Relaxed structures: Al2SeS

In a sheet of Al2SeS, one S atom in 8 was replaced by As, Br or Bi. All runs used one cell of 32 atoms, in which the atoms and the in-plane lattice relaxed.

As substituting for S in a sheet of Al2SeS, 1 in 8, spin-polarized, relaxed in PBEsol:
32
Lattice="-6.3317 7.3195 0 -6.3317 -7.3195 0 0 0 18.0489" pbc="T T F"
Se -4.216 -3.658 6.497
Se -4.226 0 6.526
Se -4.216 3.658 6.497
S -7.407 -5.489 6.702
S -7.381 -1.844 6.691
Se -10.555 0 6.676
S -7.381 1.844 6.691
S -7.407 5.489 6.702
Al -5.339 -5.425 7.743
Al -8.426 -3.656 7.732
Al -5.299 -1.84 7.723
Al -8.341 0 7.74
Al -2.094 0 7.734
Al -5.299 1.84 7.723
Al -8.426 3.656 7.732
Al -5.339 5.425 7.743
Al -5.341 -5.351 10.34
Al -8.49 -3.634 10.318
Al -5.227 -1.831 10.304
Al -8.299 0 10.334
Al -2.135 0 10.316
Al -5.227 1.831 10.304
Al -8.49 3.634 10.318
Al -5.341 5.351 10.34
As -10.554 0 11.158
S -4.222 0 11.316
S -4.217 -3.616 11.366
S -4.217 3.616 11.366
Se -7.459 -5.463 11.537
Se -7.325 -1.866 11.539
Se -7.325 1.866 11.539
Se -7.459 5.463 11.537

Br substituting for S in a sheet of Al2SeS, 1 in 8, relaxed in PBEsol:
32
Lattice="-6.2651 7.3087 0 -6.2651 -7.3087 0 0 0 18.0489" pbc="T T F"
Se -4.171 -3.629 6.495
Se -4.171 3.629 6.495
Se -10.452 0 6.561
Se -4.198 0 6.553
S -7.328 -5.487 6.696
S -7.318 -1.846 6.696
S -7.318 1.846 6.696
S -7.328 5.487 6.696
Al -5.25 -5.434 7.688
Al -8.327 -3.663 7.736
Al -8.289 0 7.693
Al -2.065 0 7.733
Al -8.327 3.663 7.736
Al -5.25 5.434 7.688
Al -5.261 -1.836 7.759
Al -5.261 1.836 7.759
Al -5.313 -5.22 10.234
Al -8.105 0 10.238
Al -5.313 5.22 10.234
Al -8.384 -3.651 10.315
Al -5.192 -1.812 10.332
Al -2.106 0 10.308
Al -5.192 1.812 10.332
Al -8.384 3.651 10.315
S -4.171 -3.622 11.408
Br -10.461 0 11.365
S -4.164 0 11.366
S -4.171 3.622 11.408
Se -7.327 -5.479 11.552
Se -7.313 -1.845 11.572
Se -7.313 1.845 11.572
Se -7.327 5.479 11.552

Bi substituting for S in a sheet of Al2SeS, 1 in 8, spin-polarized, relaxed in PBEsol:
32
Lattice="-6.2653 7.3454 0 -6.2653 -7.3454 0 0 0 18.0489" pbc="T T F"
Se -4.188 -3.672 6.488
Se -10.49 0 6.485
Se -4.178 0 6.465
Se -4.188 3.672 6.488
S -7.299 -5.509 6.727
S -7.329 -1.838 6.69
S -7.329 1.838 6.69
S -7.299 5.509 6.727
Al -5.215 -5.5 7.746
Al -8.341 -3.677 7.715
Al -5.24 -1.825 7.691
Al -8.371 0 7.669
Al -2.076 0 7.716
Al -5.24 1.825 7.691
Al -8.341 3.677 7.715
Al -5.215 5.5 7.746
Al -8.47 0 10.237
Al -5.094 -5.44 10.34
Al -8.395 -3.68 10.288
Al -5.181 -1.794 10.27
Al -2.106 0 10.289
Al -5.181 1.794 10.27
Al -8.395 3.68 10.288
Al -5.094 5.44 10.34
S -4.179 -3.565 11.345
S -4.176 0 11.332
S -4.179 3.565 11.345
Se -7.335 -1.814 11.449
Se -7.335 1.814 11.449
Se -7.293 -5.501 11.468
Se -7.293 5.501 11.468
Bi -10.513 0 12.156
